Zr2TiAu (P42/mmc)

The starting structure is a calculated one from the Open Quantum Materials Database.

Our DFT code relaxed the cell in r2SCAN, with our DFT code's soft PAW datasets, plane waves to 500 eV, Gaussian smearing of 0.1 eV. A copy was also relaxed with PBEsol (our DFT code).

Computing times, on virtual CPUs of a shared AMD EPYC server
Method | k-points | One run
r2SCAN (our DFT code) | 7×7×7 | 51 s on 1 CPU
PBEsol (our DFT code) | 7×7×7 | 38 s on 1 CPU
MS-B86bl (VASP) | 7×7×7 | not given
r2SCAN+SOC (our DFT code) | 7×7×7 | 67 s on 2 CPUs
HSE06 (our DFT code) | 6×6×6 | 77 s on 6 CPUs
PBEsol+DMFT (w2dynamics) | 6×6×6 | not given
One run is the wall time to compute the 8-atom cell from scratch, at fixed geometry with those k-points, plus any analysis of its bands, orbitals and charges, which differs between methods. DMFT's k-points and times are for primitive cells, which can have fewer atoms, and one run covers its bands and all the iterations of its loop.

The resistivity is only the part that phonons cause in a perfect, ordered crystal, by the Boltzmann equation with harmonic phonons and no thermal expansion. In tests, half of 74 compounds measured 1.1 to 2 times r2SCAN's value, or 1.2 to 2.1 times PBEsol's, in part from their defects. A quarter measured more, carbides often several times as much, and a few about a third less than was computed. Spin-orbit coupling is left out, and can matter with Au: in tests with Ta, W, Re, Ir and Pt, leaving it out put the resistivity 4 to 36% low. The mean over directions is the inverse of the mean conductivity, and is near a polycrystal's value.

Property | Method and value
Formation energy (eV/atom) | r2SCAN gives −0.338, PBEsol gives −0.354
Volume per atom (Å³) | r2SCAN gives 19.49, PBEsol gives 18.91
Resistivity from phonons at 300 K (mean over directions), in μΩ cm | r2SCAN gives 56.9, PBEsol gives 50.0
Bulk modulus (GPa) | PBEsol gives 135

It has no band gap in r2SCAN, and the states at the Fermi level are mainly Zr d and Ti d. It has none in HSE06 either. The force field EAM disagrees on the volume per atom, giving 21.42 Å³. Dynamical mean-field theory (PBEsol+DMFT in w2dynamics; U = 3.7 eV and J = 0.57 eV on Ti d) describes the paramagnet at 600 K. Such results depend on U and J. The paramagnet is a Fermi liquid. It has a mass enhancement of 1.2 and no large unscreened d moment.

At 0 K, r2SCAN finds no imaginary vibration in a supercell of 64 atoms.

data_Zr2TiAu
_symmetry_space_group_name_H-M 'P42/mmc'
_symmetry_Int_Tables_number 131
_cell_length_a 5.387
_cell_length_b 5.387
_cell_length_c 5.373
_cell_angle_alpha 90
_cell_angle_beta 90
_cell_angle_gamma 90
loop_
_atom_site_label
_atom_site_fract_x
_atom_site_fract_y
_atom_site_fract_z
Ti1 0.5 0.5 0.25
Zr1 0.2545 0 0
Au1 0 0.5 0